Relaxed structures: Sr2ZrRuO6

A uniaxial stress strained Sr2ZrRuO6 along [110]. Positive strain is tensile. Indices refer to the conventional cell of the ordered crystal (P4/mbm). The atoms and the rest of the lattice relaxed, so that the only stress is the imposed one.

Sr2ZrRuO6 (P4/mbm), -1% uniaxial strain along [110], relaxed in LDA (VASP):
{"group": "Cmmm", "cell": {"a": 7.739, "b": 7.848, "c": 8.104}, "sites": [["O", "4g", 0.1751, 0.5, 0], ["O", "4h", 0.2371, 0, 0.5], ["O", "4i", 0, 0.1729, 0], ["O", "4j", 0, 0.2618, 0.5], ["O", "8m", 0.25, 0.25, 0.2551], ["Ru", "4f", 0.25, 0.25, 0.5], ["Sr", "4k", 0, 0, 0.2621], ["Sr", "4l", 0, 0.5, 0.2626], ["Zr", "4e", 0.25, 0.25, 0]]}

Sr2ZrRuO6 (P4/mbm), +1% uniaxial strain along [110], relaxed in LDA (VASP):
{"group": "Cmmm", "cell": {"a": 7.788, "b": 7.895, "c": 8.077}, "sites": [["O", "4g", 0.177, 0.5, 0], ["O", "4h", 0.237, 0, 0.5], ["O", "4i", 0, 0.1749, 0], ["O", "4j", 0, 0.2618, 0.5], ["O", "8m", 0.25, 0.25, 0.2552], ["Ru", "4f", 0.25, 0.25, 0.5], ["Sr", "4k", 0, 0, 0.262], ["Sr", "4l", 0, 0.5, 0.2625], ["Zr", "4e", 0.25, 0.25, 0]]}

Sr2ZrRuO6 (P4/mbm), +2% uniaxial strain along [110], relaxed in LDA (VASP):
{"group": "Cmmm", "cell": {"a": 7.76, "b": 7.973, "c": 8.064}, "sites": [["O", "4g", 0.1789, 0.5, 0], ["O", "4h", 0.2361, 0, 0.5], ["O", "4i", 0, 0.1748, 0], ["O", "4j", 0, 0.2615, 0.5], ["O", "8m", 0.25, 0.25, 0.2552], ["Ru", "4f", 0.25, 0.25, 0.5], ["Sr", "4k", 0, 0, 0.2616], ["Sr", "4l", 0, 0.5, 0.2626], ["Zr", "4e", 0.25, 0.25, 0]]}

Sr2ZrRuO6 (P4/mbm), +2% uniaxial strain along [110], other dimensions held, relaxed in LDA (VASP):
{"group": "Cmmm", "cell": {"a": 7.817, "b": 7.973, "c": 8.091}, "sites": [["O", "4g", 0.1795, 0.5, 0], ["O", "4h", 0.2352, 0, 0.5], ["O", "4i", 0, 0.1766, 0], ["O", "4j", 0, 0.2628, 0.5], ["O", "8m", 0.25, 0.25, 0.2552], ["Ru", "4f", 0.25, 0.25, 0.5], ["Sr", "4k", 0, 0, 0.2616], ["Sr", "4l", 0, 0.5, 0.2622], ["Zr", "4e", 0.25, 0.25, 0]]}
